Relaxed structures: SrCaRu2O6

A uniaxial stress strained SrCaRu2O6 along [100]. Positive strain is tensile. Indices refer to the conventional cell of the ordered crystal (Imm2). The atoms and the rest of the lattice relaxed, so that the only stress is the imposed one.

SrCaRu2O6 (Imm2), spin-polarized, relaxed in r2SCAN (VASP):
{"group": "Imm2", "cell": {"a": 5.497, "b": 7.739, "c": 5.575}, "sites": [["Ca", "2a", 0, 0, 0.0152], ["O", "2a", 0, 0, 0.5929], ["O", "2b", 0, 0.5, 0.4297], ["O", "8e", 0.2417, 0.2044, 0.2414], ["Ru", "4d", 0, 0.25, 0.5007], ["Sr", "2b", 0, 0.5, 0.9955]]}

SrCaRu2O6 (Imm2), -1.5% uniaxial strain along [100], spin-polarized, relaxed in r2SCAN (VASP):
{"group": "Imm2", "cell": {"a": 5.414, "b": 7.753, "c": 5.613}, "sites": [["Ca", "2a", 0, 0, 0.0134], ["O", "2a", 0, 0, 0.593], ["O", "2b", 0, 0.5, 0.4286], ["O", "8e", 0.2423, 0.204, 0.2417], ["Ru", "4d", 0, 0.25, 0.5005], ["Sr", "2b", 0, 0.5, 0.9971]]}

SrCaRu2O6 (Imm2), -1.5% uniaxial strain along [100], spin-polarized, relaxed in PBEsol (Quantum ESPRESSO):
{"group": "Imm2", "cell": {"a": 5.376, "b": 7.707, "c": 5.569}, "sites": [["Ca", "2a", 0, 0, 0.0152], ["O", "2a", 0, 0, 0.5971], ["O", "2b", 0, 0.5, 0.4252], ["O", "8e", 0.2424, 0.2017, 0.2417], ["Ru", "4d", 0, 0.25, 0.4999], ["Sr", "2b", 0, 0.5, 0.9958]]}

SrCaRu2O6 (Imm2), -0.75% uniaxial strain along [100], spin-polarized, relaxed in r2SCAN (VASP):
{"group": "Imm2", "cell": {"a": 5.456, "b": 7.746, "c": 5.594}, "sites": [["Ca", "2a", 0, 0, 0.0142], ["O", "2a", 0, 0, 0.5929], ["O", "2b", 0, 0.5, 0.4291], ["O", "8e", 0.242, 0.2042, 0.2415], ["Ru", "4d", 0, 0.25, 0.5006], ["Sr", "2b", 0, 0.5, 0.9963]]}

SrCaRu2O6 (Imm2), -0.75% uniaxial strain along [100], spin-polarized, relaxed in PBEsol (Quantum ESPRESSO):
{"group": "Imm2", "cell": {"a": 5.416, "b": 7.7, "c": 5.549}, "sites": [["Ca", "2a", 0, 0, 0.0161], ["O", "2a", 0, 0, 0.5971], ["O", "2b", 0, 0.5, 0.4257], ["O", "8e", 0.242, 0.2019, 0.2415], ["Ru", "4d", 0, 0.25, 0.5001], ["Sr", "2b", 0, 0.5, 0.9949]]}

SrCaRu2O6 (Imm2), +0.75% uniaxial strain along [100], spin-polarized, relaxed in r2SCAN (VASP):
{"group": "Imm2", "cell": {"a": 5.538, "b": 7.733, "c": 5.555}, "sites": [["Ca", "2a", 0, 0, 0.0161], ["O", "2a", 0, 0, 0.5928], ["O", "2b", 0, 0.5, 0.4302], ["O", "8e", 0.2414, 0.2045, 0.2412], ["Ru", "4d", 0, 0.2499, 0.5008], ["Sr", "2b", 0, 0.5, 0.9947]]}

SrCaRu2O6 (Imm2), +0.75% uniaxial strain along [100], spin-polarized, relaxed in PBEsol (Quantum ESPRESSO):
{"group": "Imm2", "cell": {"a": 5.498, "b": 7.685, "c": 5.511}, "sites": [["Ca", "2a", 0, 0, 0.0181], ["O", "2a", 0, 0, 0.597], ["O", "2b", 0, 0.5, 0.4269], ["O", "8e", 0.2414, 0.2022, 0.2411], ["Ru", "4d", 0, 0.2499, 0.5003], ["Sr", "2b", 0, 0.5, 0.9931]]}

SrCaRu2O6 (Imm2), +1.5% uniaxial strain along [100], spin-polarized, relaxed in r2SCAN (VASP):
{"group": "Imm2", "cell": {"a": 5.579, "b": 7.727, "c": 5.536}, "sites": [["Ca", "2a", 0, 0, 0.017], ["O", "2a", 0, 0, 0.5928], ["O", "2b", 0, 0.5, 0.4308], ["O", "8e", 0.2411, 0.2047, 0.2409], ["Ru", "4d", 0, 0.2499, 0.5009], ["Sr", "2b", 0, 0.5, 0.9938]]}

SrCaRu2O6 (Imm2), +1.5% uniaxial strain along [100], spin-polarized, relaxed in PBEsol (Quantum ESPRESSO):
{"group": "Imm2", "cell": {"a": 5.539, "b": 7.677, "c": 5.492}, "sites": [["Ca", "2a", 0, 0, 0.0191], ["O", "2a", 0, 0, 0.597], ["O", "2b", 0, 0.5, 0.4275], ["O", "8e", 0.2411, 0.2024, 0.2408], ["Ru", "4d", 0, 0.2499, 0.5004], ["Sr", "2b", 0, 0.5, 0.9922]]}

SrCaRu2O6 (Imm2), +1.5% uniaxial strain along [100], other dimensions held, spin-polarized, relaxed in r2SCAN (VASP):
{"group": "Imm2", "cell": {"a": 5.579, "b": 7.739, "c": 5.575}, "sites": [["Ca", "2a", 0, 0, 0.0168], ["O", "2a", 0, 0, 0.5925], ["O", "2b", 0, 0.5, 0.4305], ["O", "8e", 0.2413, 0.2048, 0.241], ["Ru", "4d", 0, 0.2499, 0.5008], ["Sr", "2b", 0, 0.5, 0.9944]]}

SrCaRu2O6 (Imm2), +1.5% uniaxial strain along [100], other dimensions held, spin-polarized, relaxed in PBEsol (Quantum ESPRESSO):
{"group": "Imm2", "cell": {"a": 5.539, "b": 7.692, "c": 5.53}, "sites": [["Ca", "2a", 0, 0, 0.0188], ["O", "2a", 0, 0, 0.5966], ["O", "2b", 0, 0.5, 0.4272], ["O", "8e", 0.2412, 0.2025, 0.2409], ["Ru", "4d", 0, 0.2499, 0.5004], ["Sr", "2b", 0, 0.5, 0.9929]]}
